Relaxed structures: Hf3Zr3Pd2Si8

The amount of Al in Hf3Zr3Pd2Si8 was varied, by putting it in place of one Si atom (site 3 of 8) in cells of 32 and 16 atoms. In each cell the atoms and the lattice relaxed.

Hf3Zr3Pd2Si8 (Pm), relaxed in r2SCAN:
{"group": "Pm", "cell": {"a": 6.738, "b": 3.786, "c": 10.399, "beta": 93.89}, "sites": [["Hf", "1a", 0.6869, 0, 0.3151], ["Hf", "1b", 0.3074, 0.5, 0.688], ["Hf", "1b", 0.8157, 0.5, 0.062], ["Pd", "1a", 0.6561, 0, 0.8312], ["Pd", "1b", 0.8621, 0.5, 0.543], ["Si", "1a", 0.0229, 0, 0.6675], ["Si", "1a", 0.0417, 0, 0.1807], ["Si", "1a", 0.5334, 0, 0.0686], ["Si", "1a", 0.5873, 0, 0.5916], ["Si", "1b", 0.4403, 0.5, 0.9299], ["Si", "1b", 0.494, 0.5, 0.4467], ["Si", "1b", 0.9051, 0.5, 0.7993], ["Si", "1b", 0.9712, 0.5, 0.3164], ["Zr", "1a", 0.1374, 0, 0.9283], ["Zr", "1a", 0.2074, 0, 0.4405], ["Zr", "1b", 0.3311, 0.5, 0.1913]]}

Hf3Zr3Pd2Si8 (Pm), relaxed in PBE:
{"group": "Pm", "cell": {"a": 6.764, "b": 3.802, "c": 10.453, "beta": 94.09}, "sites": [["Hf", "1a", 0.6873, 0, 0.3155], ["Hf", "1b", 0.3118, 0.5, 0.6879], ["Hf", "1b", 0.8149, 0.5, 0.0616], ["Pd", "1a", 0.6532, 0, 0.8328], ["Pd", "1b", 0.8632, 0.5, 0.5432], ["Si", "1a", 0.0277, 0, 0.6673], ["Si", "1a", 0.0425, 0, 0.1796], ["Si", "1a", 0.532, 0, 0.0701], ["Si", "1a", 0.589, 0, 0.5922], ["Si", "1b", 0.4371, 0.5, 0.931], ["Si", "1b", 0.493, 0.5, 0.4452], ["Si", "1b", 0.9019, 0.5, 0.7985], ["Si", "1b", 0.9721, 0.5, 0.3164], ["Zr", "1a", 0.1357, 0, 0.9277], ["Zr", "1a", 0.2079, 0, 0.4399], ["Zr", "1b", 0.3307, 0.5, 0.1912]]}

Al substituting for Si (site 3 of 8) in Hf3Zr3Pd2Si8 (Pm), 6.25% Al, relaxed in r2SCAN:
32
Lattice="0 7.5827 0 6.7293 3.7913 0.2736 -0.416 3.7913 -10.4297" pbc="T T T"
Si 2.568 5.687 -9.592
Zr 0.512 7.575 -9.637
Si 2.484 9.478 -9.611
Zr 0.512 11.381 -9.637
Pd 3.961 7.684 -8.536
Pd 3.961 11.273 -8.536
Si 5.731 9.478 -8.059
Al 5.505 13.27 -8.004
Hf 1.847 5.687 -7.083
Hf 1.79 9.478 -7.083
Si -0.078 3.799 -6.94
Si -0.078 7.575 -6.94
Si 3.772 7.574 -6.048
Si 3.772 11.383 -6.048
Pd 5.612 9.478 -5.415
Pd 5.627 5.687 -5.347
Zr 1.263 3.798 -4.533
Si 3.192 5.687 -4.525
Zr 1.263 7.576 -4.533
Si 3.176 9.478 -4.535
Hf 4.514 7.587 -3.097
Hf 4.514 11.37 -3.097
Si 6.437 5.687 -3.011
Si 6.428 9.478 -3.037
Si 0.214 3.792 -1.874
Zr 2.158 5.687 -1.918
Si 0.214 7.582 -1.874
Zr 2.161 9.478 -1.902
Si 3.544 3.797 -0.584
Si 3.544 7.577 -0.584
Hf 5.445 9.478 -0.455
Hf 5.452 5.687 -0.425

Al substituting for Si (site 3 of 8) in Hf3Zr3Pd2Si8 (Pm), 6.25% Al, relaxed in PBE:
32
Lattice="0 7.6151 0 6.7568 3.8076 0.2823 -0.4292 3.8076 -10.4814" pbc="T T T"
Zr 0.497 7.605 -9.682
Si 2.464 9.519 -9.663
Zr 0.497 11.433 -9.682
Si 2.549 5.711 -9.645
Pd 3.959 7.717 -8.585
Pd 3.959 11.321 -8.585
Si 5.732 9.519 -8.091
Al 5.516 13.327 -8.038
Hf 1.867 5.711 -7.113
Hf 1.809 9.519 -7.111
Si -0.064 3.816 -6.975
Si -0.064 7.607 -6.975
Si 3.784 7.608 -6.077
Si 3.784 11.43 -6.077
Pd 5.652 5.711 -5.368
Pd 5.633 9.519 -5.435
Zr 1.263 3.814 -4.549
Si 3.191 5.711 -4.531
Zr 1.263 7.609 -4.549
Si 3.175 9.519 -4.537
Hf 4.531 7.619 -3.109
Hf 4.531 11.418 -3.109
Si 6.465 5.711 -3.019
Si 6.456 9.519 -3.045
Si 0.218 3.808 -1.872
Zr 2.161 5.711 -1.924
Si 0.218 7.614 -1.872
Zr 2.164 9.519 -1.907
Si 3.55 3.813 -0.596
Si 3.55 7.609 -0.596
Hf 5.469 5.711 -0.42
Hf 5.462 9.519 -0.448

Al substituting for Si (site 3 of 8) in Hf3Zr3Pd2Si8 (Pm), 12.5% Al, relaxed in r2SCAN (doubtful: the result may have an error that comes from the set-up or the analysis):
16
Lattice="0 3.8035 0 -6.7176 0 -0.3101 0.4706 0 10.458" pbc="T T T"
Zr -5.797 0 0.492
Si -3.816 1.902 0.521
Pd -2.432 0 1.56
Al -0.79 1.902 2.172
Hf -4.445 1.902 3.069
Si -6.333 0 3.209
Si -2.451 0 4.063
Pd -0.644 1.902 4.827
Zr -4.969 0 5.611
Si -3.057 1.902 5.622
Hf -1.737 0 7.071
Si 0.183 1.902 7.159
Zr -4.094 1.902 8.245
Si -6.04 0 8.269
Si -2.728 0 9.568
Hf -0.824 1.902 9.724

Al substituting for Si (site 3 of 8) in Hf3Zr3Pd2Si8 (Pm), 12.5% Al, relaxed in PBE (doubtful: the result may have an error that comes from the set-up or the analysis):
16
Lattice="0 3.8206 0 -6.7453 0 -0.313 0.4747 0 10.5086" pbc="T T T"
Zr -5.822 0 0.493
Si -3.845 1.91 0.517
Pd -2.445 0 1.559
Al -0.788 1.91 2.177
Hf -4.446 1.91 3.087
Si -6.339 0 3.219
Si -2.466 0 4.086
Pd -0.643 1.91 4.847
Zr -4.994 0 5.642
Si -3.082 1.91 5.665
Hf -1.743 0 7.103
Si 0.188 1.91 7.192
Si -6.057 0 8.319
Zr -4.112 1.91 8.286
Si -2.743 0 9.603
Hf -0.827 1.91 9.772
